Relaxed structures: YZrMo4

In YZrMo4, one Zr atom in 4 was replaced by Nb or Hf. All runs used one cell of 24 atoms, in which the atoms and the lattice relaxed.

YZrMo4 (F-43m), relaxed in N12 (VASP):
{"group": "F-43m", "cell": {"a": 7.648}, "sites": [["Mo", "16e", 0.125, 0.125, 0.625], ["Y", "4a", 0, 0, 0], ["Zr", "4c", 0.25, 0.25, 0.25]]}

YZrMo4 (F-43m), relaxed in r2SCAN+SOC (our DFT code):
{"group": "F-43m", "cell": {"a": 7.691}, "sites": [["Mo", "16e", 0.1251, 0.1251, 0.6251], ["Y", "4a", 0, 0, 0], ["Zr", "4c", 0.25, 0.25, 0.25]]}

YZrMo4 (F-43m), relaxed in HISS+SOC (our DFT code):
{"group": "F-43m", "cell": {"a": 7.654}, "sites": [["Mo", "16e", 0.1252, 0.1252, 0.6252], ["Y", "4a", 0, 0, 0], ["Zr", "4c", 0.25, 0.25, 0.25]]}

YZrMo4 (F-43m), relaxed in HSE06 (our DFT code):
{"group": "F-43m", "cell": {"a": 7.657}, "sites": [["Mo", "16e", 0.1252, 0.1252, 0.6252], ["Y", "4a", 0, 0, 0], ["Zr", "4c", 0.25, 0.25, 0.25]]}

Nb substituting for Zr in YZrMo4 (F-43m), 1 in 4, relaxed in r2SCAN (our DFT code):
{"group": "P-43m", "cell": {"a": 7.669}, "sites": [["Mo", "4e", 0.1259, 0.1259, 0.8741], ["Mo", "12i", 0.1267, 0.3764, 0.6236], ["Nb", "1b", 0.5, 0.5, 0.5], ["Y", "4e", 0.2504, 0.2504, 0.2504], ["Zr", "3d", 0, 0, 0.5]]}

Nb substituting for Zr in YZrMo4 (F-43m), 1 in 4, relaxed in PBEsol (our DFT code):
{"group": "P-43m", "cell": {"a": 7.601}, "sites": [["Mo", "4e", 0.1258, 0.1258, 0.8742], ["Mo", "12i", 0.1267, 0.3762, 0.6238], ["Nb", "1b", 0.5, 0.5, 0.5], ["Y", "4e", 0.2504, 0.2504, 0.2504], ["Zr", "3d", 0, 0, 0.5]]}

Nb substituting for Zr in YZrMo4 (F-43m), 1 in 4, relaxed in N12 (VASP):
{"group": "P-43m", "cell": {"a": 7.628}, "sites": [["Mo", "4e", 0.1258, 0.1258, 0.8742], ["Mo", "12i", 0.1265, 0.3761, 0.6239], ["Nb", "1b", 0.5, 0.5, 0.5], ["Y", "4e", 0.2507, 0.2507, 0.2507], ["Zr", "3d", 0, 0, 0.5]]}

Nb substituting for Zr in YZrMo4 (F-43m), 1 in 4, relaxed in r2SCAN+SOC (our DFT code):
{"group": "P-43m", "cell": {"a": 7.669}, "sites": [["Mo", "4e", 0.1259, 0.1259, 0.8741], ["Mo", "12i", 0.1267, 0.3764, 0.6236], ["Nb", "1b", 0.5, 0.5, 0.5], ["Y", "4e", 0.2504, 0.2504, 0.2504], ["Zr", "3d", 0, 0, 0.5]]}

Nb substituting for Zr in YZrMo4 (F-43m), 1 in 4, relaxed in HISS+SOC (our DFT code):
{"group": "P-43m", "cell": {"a": 7.631}, "sites": [["Mo", "4e", 0.126, 0.126, 0.874], ["Mo", "12i", 0.1267, 0.3768, 0.6232], ["Nb", "1b", 0.5, 0.5, 0.5], ["Y", "4e", 0.2501, 0.2501, 0.2501], ["Zr", "3d", 0, 0, 0.5]]}

Nb substituting for Zr in YZrMo4 (F-43m), 1 in 4, relaxed in HSE06 (our DFT code):
{"group": "P-43m", "cell": {"a": 7.636}, "sites": [["Mo", "4e", 0.1259, 0.1259, 0.8741], ["Mo", "12i", 0.1266, 0.3765, 0.6235], ["Nb", "1b", 0.5, 0.5, 0.5], ["Y", "4e", 0.2503, 0.2503, 0.2503], ["Zr", "3d", 0, 0, 0.5]]}

Hf substituting for Zr in YZrMo4 (F-43m), 1 in 4, relaxed in r2SCAN (our DFT code):
{"group": "P-43m", "cell": {"a": 7.685}, "sites": [["Hf", "1b", 0.5, 0.5, 0.5], ["Mo", "4e", 0.1251, 0.1251, 0.8749], ["Mo", "12i", 0.1256, 0.3756, 0.6244], ["Y", "4e", 0.2499, 0.2499, 0.2499], ["Zr", "3d", 0, 0, 0.5]]}

Hf substituting for Zr in YZrMo4 (F-43m), 1 in 4, relaxed in PBEsol (our DFT code):
{"group": "P-43m", "cell": {"a": 7.616}, "sites": [["Hf", "1b", 0.5, 0.5, 0.5], ["Mo", "4e", 0.1252, 0.1252, 0.8748], ["Mo", "12i", 0.1256, 0.3755, 0.6245], ["Y", "4e", 0.2498, 0.2498, 0.2498], ["Zr", "3d", 0, 0, 0.5]]}

Hf substituting for Zr in YZrMo4 (F-43m), 1 in 4, relaxed in N12 (VASP):
{"group": "P-43m", "cell": {"a": 7.642}, "sites": [["Hf", "1b", 0.5, 0.5, 0.5], ["Mo", "4e", 0.1252, 0.1252, 0.8748], ["Mo", "12i", 0.1257, 0.3755, 0.6245], ["Y", "4e", 0.2499, 0.2499, 0.2499], ["Zr", "3d", 0, 0, 0.5]]}

Hf substituting for Zr in YZrMo4 (F-43m), 1 in 4, relaxed in r2SCAN+SOC (our DFT code):
{"group": "P-43m", "cell": {"a": 7.685}, "sites": [["Hf", "1b", 0.5, 0.5, 0.5], ["Mo", "4e", 0.1252, 0.1252, 0.8748], ["Mo", "12i", 0.1257, 0.3756, 0.6244], ["Y", "4e", 0.2499, 0.2499, 0.2499], ["Zr", "3d", 0, 0, 0.5]]}

Hf substituting for Zr in YZrMo4 (F-43m), 1 in 4, relaxed in HISS+SOC (our DFT code):
{"group": "P-43m", "cell": {"a": 7.649}, "sites": [["Hf", "1b", 0.5, 0.5, 0.5], ["Mo", "4e", 0.125, 0.125, 0.875], ["Mo", "12i", 0.1253, 0.3756, 0.6244], ["Y", "4e", 0.2499, 0.2499, 0.2499], ["Zr", "3d", 0, 0, 0.5]]}

Hf substituting for Zr in YZrMo4 (F-43m), 1 in 4, relaxed in HSE06 (our DFT code):
{"group": "P-43m", "cell": {"a": 7.654}, "sites": [["Hf", "1b", 0.5, 0.5, 0.5], ["Mo", "4e", 0.125, 0.125, 0.875], ["Mo", "12i", 0.1254, 0.3756, 0.6244], ["Y", "4e", 0.2498, 0.2498, 0.2498], ["Zr", "3d", 0, 0, 0.5]]}
